Relaxed structures: Ge2O3H2

Shear strain was applied to Ge2O3H2 between [11-20] and [1-100]. The strain is the decrease of the right angle between them, in hundredths of a radian. Only the atoms relaxed in the strained cells.

Ge2O3H2 (R-3), +0.75% shear strain between [11-20] and [1-100], relaxed in r2SCAN+D3(BJ) (VASP):
{"group": "P-1", "cell": {"a": 7.315, "b": 7.327, "c": 7.339, "alpha": 76.05, "beta": 75.84, "gamma": 75.62}, "sites": [["Ge", "2i", 0.2078, 0.7696, 0.3369], ["Ge", "2i", 0.2307, 0.6645, 0.791], ["Ge", "2i", 0.3136, 0.3146, 0.3132], ["Ge", "2i", 0.3362, 0.2093, 0.767], ["H", "2i", 0.0584, 0.9214, 0.2455], ["H", "2i", 0.0788, 0.7569, 0.9399], ["H", "2i", 0.2178, 0.2188, 0.216], ["H", "2i", 0.2438, 0.0613, 0.9178], ["O", "2i", 0.1301, 0.7105, 0.5853], ["O", "2i", 0.2323, 0.2653, 0.5638], ["O", "2i", 0.2637, 0.5658, 0.2327], ["O", "2i", 0.2903, 0.4155, 0.8681], ["O", "2i", 0.414, 0.8698, 0.2914], ["O", "2i", 0.4344, 0.7677, 0.7359]]}

Ge2O3H2 (R-3), +0.75% shear strain between [11-20] and [1-100], relaxed in rev-vdW-DF2 (VASP):
{"group": "P-1", "cell": {"a": 7.452, "b": 7.464, "c": 7.476, "alpha": 75.04, "beta": 74.83, "gamma": 74.61}, "sites": [["Ge", "2i", 0.2087, 0.7697, 0.3409], ["Ge", "2i", 0.2304, 0.6608, 0.7903], ["Ge", "2i", 0.3186, 0.3193, 0.3185], ["Ge", "2i", 0.3398, 0.21, 0.7677], ["H", "2i", 0.0575, 0.9213, 0.2518], ["H", "2i", 0.0789, 0.7506, 0.9413], ["H", "2i", 0.2247, 0.2255, 0.2232], ["H", "2i", 0.2504, 0.0599, 0.9184], ["O", "2i", 0.1273, 0.7089, 0.5887], ["O", "2i", 0.2334, 0.2699, 0.5684], ["O", "2i", 0.2688, 0.5698, 0.2345], ["O", "2i", 0.2918, 0.4123, 0.8708], ["O", "2i", 0.4109, 0.8721, 0.2937], ["O", "2i", 0.4302, 0.7664, 0.7309]]}

Ge2O3H2 (R-3), +1.5% shear strain between [11-20] and [1-100], relaxed in r2SCAN+D3(BJ) (VASP):
{"group": "P-1", "cell": {"a": 7.303, "b": 7.327, "c": 7.351, "alpha": 76.27, "beta": 75.84, "gamma": 75.4}, "sites": [["Ge", "2i", 0.2071, 0.7704, 0.3376], ["Ge", "2i", 0.2299, 0.6651, 0.7907], ["Ge", "2i", 0.3135, 0.3152, 0.3127], ["Ge", "2i", 0.3361, 0.2098, 0.7655], ["H", "2i", 0.0573, 0.9226, 0.2466], ["H", "2i", 0.0777, 0.7579, 0.9398], ["H", "2i", 0.2182, 0.22, 0.2143], ["H", "2i", 0.2437, 0.0624, 0.9156], ["O", "2i", 0.1294, 0.7112, 0.5852], ["O", "2i", 0.232, 0.2658, 0.5627], ["O", "2i", 0.2634, 0.5664, 0.233], ["O", "2i", 0.2898, 0.4161, 0.867], ["O", "2i", 0.4135, 0.87, 0.2931], ["O", "2i", 0.4338, 0.7677, 0.7362]]}

Ge2O3H2 (R-3), +1.5% shear strain between [11-20] and [1-100], relaxed in rev-vdW-DF2 (VASP):
{"group": "P-1", "cell": {"a": 7.44, "b": 7.464, "c": 7.488, "alpha": 75.26, "beta": 74.83, "gamma": 74.4}, "sites": [["Ge", "2i", 0.208, 0.7708, 0.3417], ["Ge", "2i", 0.2296, 0.6614, 0.7903], ["Ge", "2i", 0.3183, 0.3203, 0.318], ["Ge", "2i", 0.3395, 0.2107, 0.7661], ["H", "2i", 0.0563, 0.9229, 0.2534], ["H", "2i", 0.0778, 0.7519, 0.9413], ["H", "2i", 0.2249, 0.227, 0.2215], ["H", "2i", 0.2498, 0.0612, 0.9159], ["O", "2i", 0.1266, 0.71, 0.5888], ["O", "2i", 0.233, 0.271, 0.5672], ["O", "2i", 0.2683, 0.5708, 0.2348], ["O", "2i", 0.2912, 0.413, 0.8699], ["O", "2i", 0.4105, 0.8725, 0.295], ["O", "2i", 0.4297, 0.7663, 0.7313]]}

Ge2O3H2 (R-3), +2.25% shear strain between [11-20] and [1-100], relaxed in r2SCAN+D3(BJ) (VASP):
{"group": "P-1", "cell": {"a": 7.291, "b": 7.327, "c": 7.363, "alpha": 76.49, "beta": 75.84, "gamma": 75.18}, "sites": [["Ge", "2i", 0.2065, 0.7714, 0.338], ["Ge", "2i", 0.2292, 0.6665, 0.7902], ["Ge", "2i", 0.3132, 0.3158, 0.3126], ["Ge", "2i", 0.3356, 0.2107, 0.7645], ["H", "2i", 0.0563, 0.9238, 0.2473], ["H", "2i", 0.0769, 0.7599, 0.9395], ["H", "2i", 0.2183, 0.2211, 0.2132], ["H", "2i", 0.2428, 0.0642, 0.914], ["O", "2i", 0.1286, 0.7131, 0.585], ["O", "2i", 0.2314, 0.2666, 0.5619], ["O", "2i", 0.2628, 0.5669, 0.2336], ["O", "2i", 0.2889, 0.4175, 0.8659], ["O", "2i", 0.4133, 0.8703, 0.2937], ["O", "2i", 0.4335, 0.7681, 0.7361]]}

Ge2O3H2 (R-3), +2.25% shear strain between [11-20] and [1-100], relaxed in rev-vdW-DF2 (VASP):
{"group": "P-1", "cell": {"a": 7.429, "b": 7.464, "c": 7.5, "alpha": 75.47, "beta": 74.83, "gamma": 74.18}, "sites": [["Ge", "2i", 0.2072, 0.7715, 0.3427], ["Ge", "2i", 0.229, 0.6621, 0.7903], ["Ge", "2i", 0.318, 0.321, 0.3175], ["Ge", "2i", 0.3394, 0.2114, 0.7645], ["H", "2i", 0.0549, 0.924, 0.2552], ["H", "2i", 0.0768, 0.753, 0.9413], ["H", "2i", 0.225, 0.2282, 0.2202], ["H", "2i", 0.2497, 0.0624, 0.9136], ["O", "2i", 0.126, 0.7105, 0.5892], ["O", "2i", 0.2325, 0.2719, 0.5661], ["O", "2i", 0.2678, 0.5714, 0.2352], ["O", "2i", 0.291, 0.4136, 0.8691], ["O", "2i", 0.41, 0.8726, 0.2967], ["O", "2i", 0.4293, 0.7663, 0.7317]]}
